Relaxed structures from a DFT study of Nb on In's site in ZnInGaO4 (R3m); ordered model

They can include metastable forms, forms that only their symmetry keeps from distorting, and reference structures, such as a clean host or a free molecule. Many lattices were held, and may come from another functional.

A supercell with the defect (9 Ga, 8 In, 1 Nb, 36 O and 9 Zn atoms, charge +2), relaxed in r2SCAN:
63
Lattice="-4.9757 -8.6182 0 -9.9514 0 0 3.3171 -3.8303 -8.603" pbc="T T T"
Zn -3.328 -9.573 -8.558
Zn -4.98 -6.711 -8.559
Zn -1.662 -6.703 -8.526
O -1.661 -10.507 -8.082
O 0.012 -7.667 -8.052
O -4.955 -4.8 -8.081
O -1.659 -4.772 -8.052
O 1.64 -4.797 -8.069
O -8.291 -10.53 -8.048
O -4.977 -10.528 -8.025
O -6.631 -7.662 -8.025
O -3.334 -7.668 -8.018
O -6.632 -3.83 -6.192
Ga -11.607 -10.551 -6.111
Ga -8.302 -10.539 -6.072
Ga -4.972 -10.539 -6.053
Ga -9.952 -7.661 -6.086
Ga -6.637 -7.655 -6.052
Ga -3.315 -7.659 -6.061
O -1.657 -6.703 -6.122
Ga -8.28 -4.781 -6.111
Ga -4.989 -4.777 -6.11
Ga -1.659 -4.789 -6.086
O -9.968 -9.589 -6.034
O -6.639 -9.579 -6.013
O -3.299 -9.592 -6.028
O -8.293 -6.687 -6.025
O -4.98 -6.68 -6.027
O -3.336 -3.839 -6.034
O 0.014 -3.84 -6.025
O -9.972 -7.65 -4.129
O -3.302 -7.652 -4.119
O -6.631 -7.625 -4.066
O -1.66 -4.811 -4.129
O -8.134 -4.695 -4.089
O -5.137 -4.69 -4.084
O -6.631 -2.104 -4.084
O -3.35 -1.934 -4.07
O 0.033 -1.93 -4.066
In -13.268 -9.556 -3.07
In -9.947 -9.552 -3.082
In -8.313 -6.708 -3.09
In -4.959 -6.712 -3.07
In -9.966 -3.845 -3.09
In -3.294 -3.839 -3.082
In -6.633 -9.575 -3.01
In -11.607 -6.701 -3.042
Nb -6.624 -3.824 -2.939
O -11.604 -8.659 -2.024
O -8.305 -8.602 -1.992
O -4.96 -8.609 -1.984
O -9.912 -5.723 -2.011
O -3.35 -5.72 -2.024
O -6.641 -5.553 -1.985
O -8.131 -2.976 -1.986
O -5.137 -2.967 -1.972
O -1.65 -2.891 -1.992
Zn -11.604 -8.613 -0.031
Zn -8.294 -8.608 -0.018
Zn -4.977 -8.617 -0.003
Zn -9.946 -5.74 -0.01
Zn -3.312 -5.74 -0.031
Zn -1.651 -2.876 -0.018

A supercell with the defect (25 Ga, 24 In, 1 Nb, 100 O and 25 Zn atoms, charge +2), relaxed in r2SCAN:
175
Lattice="-8.2929 -4.7879 8.603 0 9.5758 8.603 -8.2929 4.7879 -8.603" pbc="T T T"
O -8.293 4.788 -6.168
Ga -9.934 3.841 -6.109
Ga -6.652 3.841 -6.109
Ga -8.293 6.683 -6.109
O -9.788 3.924 -4.075
O -6.797 3.924 -4.075
O -8.293 6.515 -4.075
In -13.282 1.908 -3.07
In -9.976 1.899 -3.082
In -6.609 1.899 -3.082
In -3.304 1.908 -3.07
In -11.636 4.774 -3.082
In -4.949 4.774 -3.082
In -9.953 7.69 -3.082
In -6.633 7.69 -3.082
In -8.293 10.549 -3.07
Nb -8.293 4.788 -2.913
O -11.57 2.896 -2.019
O -5.015 2.896 -2.019
O -8.293 3.065 -1.97
O -9.785 5.649 -1.97
O -6.801 5.649 -1.97
O -8.293 8.572 -2.019
Zn -11.622 2.866 -0.02
Zn -4.964 2.866 -0.02
Zn -8.293 8.632 -0.02
Zn -8.293 2.87 0.082
Zn -9.953 5.747 0.082
Zn -6.632 5.747 0.082
O -13.28 1.909 0.565
O -9.962 1.926 0.552
O -6.624 1.926 0.552
O -3.306 1.909 0.565
O -11.606 4.773 0.552
O -8.293 4.788 0.583
O -4.98 4.773 0.552
O -9.937 7.664 0.552
O -6.649 7.664 0.552
O -8.293 10.547 0.565
Ga -11.614 -0.96 2.517
Ga -8.293 -0.954 2.523
Ga -4.972 -0.96 2.517
O -9.958 0.003 2.505
O -6.627 0.003 2.505
Ga -13.288 1.904 2.532
Ga -9.963 1.912 2.542
Ga -6.622 1.912 2.542
Ga -3.297 1.904 2.532
O -11.636 2.858 2.538
O -8.293 2.865 2.506
O -4.95 2.858 2.538
Ga -14.931 4.786 2.517
Ga -11.618 4.779 2.542
Ga -4.967 4.779 2.542
Ga -1.654 4.786 2.517
O -13.269 5.738 2.505
O -9.958 5.75 2.506
O -6.627 5.75 2.506
O -3.316 5.738 2.505
Ga -13.265 7.659 2.523
Ga -9.948 7.672 2.542
Ga -6.638 7.672 2.542
Ga -3.32 7.659 2.523
O -11.603 8.623 2.505
O -8.293 8.648 2.538
O -4.982 8.623 2.505
Ga -11.61 10.538 2.517
Ga -4.975 10.538 2.517
Ga -8.293 10.556 2.532
O -13.296 -0.012 2.581
O -3.289 -0.012 2.581
O -14.951 2.855 2.581
O -1.634 2.855 2.581
Ga -8.293 4.788 2.564
O -9.948 11.521 2.581
O -6.637 11.521 2.581
O -11.608 -0.965 4.474
O -8.293 -0.952 4.476
O -4.978 -0.965 4.474
O -13.312 1.89 4.527
O -9.958 1.917 4.494
O -6.627 1.917 4.494
O -3.274 1.89 4.526
O -14.933 4.794 4.474
O -11.612 4.781 4.494
O -8.293 4.788 4.496
O -4.973 4.781 4.494
O -1.653 4.794 4.474
O -13.264 7.658 4.476
O -9.946 7.666 4.494
O -6.639 7.666 4.494
O -3.321 7.658 4.476
O -11.617 10.535 4.473
O -4.968 10.535 4.474
O -8.293 10.583 4.526
In -8.293 -2.875 5.534
In -14.929 8.619 5.534
In -1.657 8.619 5.534
In -9.946 0.001 5.556
In -6.64 0.001 5.556
In -11.608 2.874 5.58
In -8.293 2.872 5.576
In -4.978 2.874 5.579
In -9.952 5.746 5.577
In -6.633 5.746 5.576
In -13.265 5.75 5.556
In -3.32 5.75 5.556
In -11.612 8.613 5.556
In -8.293 8.616 5.579
In -4.973 8.613 5.556
O -9.959 -1.918 6.602
O -6.627 -1.918 6.602
O -11.634 0.945 6.621
O -4.951 0.945 6.621
O -8.293 0.95 6.626
O -13.292 3.816 6.621
O -9.954 3.829 6.629
O -6.631 3.829 6.629
O -3.294 3.816 6.621
O -14.934 6.698 6.602
O -11.616 6.707 6.626
O -8.293 6.707 6.629
O -4.969 6.707 6.626
O -1.652 6.698 6.602
O -13.268 9.584 6.602
O -9.95 9.603 6.621
O -6.635 9.603 6.621
O -3.318 9.584 6.602
Zn -9.95 -1.921 8.563
Zn -6.636 -1.921 8.563
Zn -8.293 0.949 8.599
Zn -11.606 0.953 8.601
Zn -4.979 0.953 8.601
Zn -13.27 3.836 8.601
Zn -9.953 3.83 8.603
Zn -6.633 3.83 8.603
Zn -3.315 3.836 8.601
Zn -14.931 6.708 8.563
Zn -11.617 6.707 8.599
Zn -8.293 6.705 8.603
Zn -4.968 6.707 8.599
Zn -1.654 6.708 8.563
Zn -13.274 9.577 8.563
Zn -9.957 9.575 8.601
Zn -6.628 9.575 8.601
Zn -3.311 9.577 8.563
O -8.293 -2.863 9.141
O -14.919 8.614 9.14
O -1.666 8.614 9.14
O -9.955 -0.025 9.16
O -6.631 -0.025 9.16
O -11.62 2.867 9.154
O -8.293 2.864 9.151
O -4.965 2.867 9.154
O -9.959 5.75 9.151
O -6.627 5.75 9.151
O -13.292 5.755 9.16
O -3.294 5.755 9.16
O -11.63 8.634 9.16
O -8.293 8.63 9.154
O -4.956 8.634 9.16
O -8.293 0.954 11.105
Ga -8.293 2.874 11.117
O -9.955 3.828 11.101
O -6.63 3.828 11.101
Ga -9.95 5.745 11.117
Ga -6.635 5.745 11.117
O -11.613 6.705 11.105
O -8.293 6.708 11.101
O -4.972 6.705 11.105
O -8.293 2.876 13.068
O -9.948 5.744 13.068
O -6.637 5.744 13.068
O -8.293 4.788 15.206
Zn -8.293 4.788 17.17

A supercell with the defect (9 Ga, 8 In, 1 Nb, 36 O and 9 Zn atoms, charge +2), relaxed in HSE06:
63
Lattice="-4.9688 -8.6062 0 -9.9376 0 0 3.3125 -3.825 -8.6122" pbc="T T T"
Zn -3.323 -9.556 -8.575
Zn -4.97 -6.704 -8.576
Zn -1.662 -6.696 -8.54
O -8.28 -10.517 -8.051
O -1.658 -10.496 -8.088
O 0.011 -7.657 -8.054
O -4.951 -4.793 -8.087
O -1.658 -4.767 -8.054
O 1.641 -4.789 -8.074
O -4.97 -10.513 -8.028
O -6.621 -7.652 -8.028
O -3.329 -7.658 -8.014
O -6.622 -3.824 -6.186
Ga -11.591 -10.537 -6.123
Ga -8.291 -10.525 -6.077
Ga -4.964 -10.526 -6.06
Ga -9.938 -7.65 -6.092
Ga -6.629 -7.643 -6.059
Ga -3.31 -7.649 -6.065
O -1.655 -6.694 -6.118
Ga -8.268 -4.774 -6.122
Ga -4.983 -4.77 -6.123
Ga -1.657 -4.783 -6.092
O -9.956 -9.577 -6.037
O -6.63 -9.566 -6.014
O -3.293 -9.581 -6.031
O -8.282 -6.676 -6.031
O -4.975 -6.668 -6.03
O -3.334 -3.834 -6.037
O 0.016 -3.835 -6.031
O -9.954 -7.641 -4.134
O -6.623 -7.612 -4.068
O -3.299 -7.643 -4.124
O -1.657 -4.801 -4.134
O -8.121 -4.688 -4.089
O -5.131 -4.682 -4.083
O -6.621 -2.104 -4.084
O -3.348 -1.933 -4.07
O 0.034 -1.93 -4.069
In -13.249 -9.544 -3.082
In -9.934 -9.538 -3.092
In -11.59 -6.692 -3.06
In -8.301 -6.699 -3.098
In -4.952 -6.703 -3.082
In -9.952 -3.84 -3.098
In -3.289 -3.834 -3.092
In -6.625 -9.562 -3.023
Nb -6.614 -3.819 -2.961
O -11.588 -8.645 -2.043
O -8.293 -8.59 -2.008
O -4.953 -8.597 -2.004
O -9.9 -5.716 -2.029
O -3.343 -5.714 -2.043
O -6.632 -5.534 -2.002
O -8.11 -2.977 -2.002
O -5.141 -2.97 -1.988
O -1.648 -2.887 -2.007
Zn -11.588 -8.602 -0.04
Zn -8.283 -8.596 -0.025
Zn -4.969 -8.606 -0.017
Zn -9.933 -5.733 -0.019
Zn -3.307 -5.733 -0.04
Zn -1.65 -2.873 -0.025

A supercell with the defect (9 Ga, 8 In, 1 Nb, 36 O and 9 Zn atoms, charge +2), relaxed in PBEsol:
63
Lattice="-4.9748 -8.6167 0 -9.9497 0 0 3.3166 -3.8296 -8.5971" pbc="T T T"
Zn -3.327 -9.572 -8.556
Zn -4.98 -6.709 -8.557
Zn -1.661 -6.702 -8.522
O -8.29 -10.529 -8.05
O -1.66 -10.504 -8.081
O 0.014 -7.666 -8.053
O -4.953 -4.8 -8.081
O -1.658 -4.77 -8.053
O 1.639 -4.797 -8.068
O -4.977 -10.527 -8.027
O -6.631 -7.661 -8.027
O -3.335 -7.668 -8.017
O -6.63 -3.829 -6.201
Ga -11.604 -10.55 -6.107
Ga -8.3 -10.537 -6.072
Ga -4.971 -10.539 -6.054
Ga -9.95 -7.66 -6.087
Ga -6.636 -7.653 -6.054
Ga -3.314 -7.659 -6.061
O -1.657 -6.703 -6.128
Ga -8.278 -4.78 -6.106
Ga -4.988 -4.776 -6.107
Ga -1.658 -4.788 -6.087
O -9.966 -9.588 -6.029
O -6.638 -9.578 -6.012
O -3.299 -9.592 -6.025
O -8.292 -6.687 -6.021
O -4.981 -6.679 -6.023
O -3.335 -3.838 -6.03
O 0.014 -3.839 -6.021
O -3.3 -7.65 -4.118
O -9.972 -7.649 -4.129
O -6.63 -7.625 -4.063
O -1.66 -4.813 -4.129
O -8.126 -4.691 -4.088
O -5.142 -4.685 -4.082
O -6.629 -2.112 -4.082
O -3.349 -1.934 -4.067
O 0.032 -1.929 -4.064
In -13.265 -9.556 -3.073
In -9.947 -9.551 -3.086
In -8.312 -6.705 -3.095
In -4.958 -6.71 -3.073
In -9.962 -3.846 -3.095
In -3.295 -3.839 -3.085
In -6.632 -9.574 -3.006
In -11.605 -6.701 -3.042
Nb -6.622 -3.823 -2.925
O -11.602 -8.66 -2.025
O -8.306 -8.599 -1.995
O -4.957 -8.607 -1.984
O -9.91 -5.722 -2.013
O -3.351 -5.719 -2.025
O -6.642 -5.549 -1.981
O -8.129 -2.978 -1.982
O -5.136 -2.968 -1.967
O -1.649 -2.893 -1.995
Zn -11.603 -8.613 -0.034
Zn -8.292 -8.607 -0.024
Zn -4.976 -8.616 -0.005
Zn -9.944 -5.739 -0.015
Zn -3.312 -5.74 -0.034
Zn -1.651 -2.875 -0.024
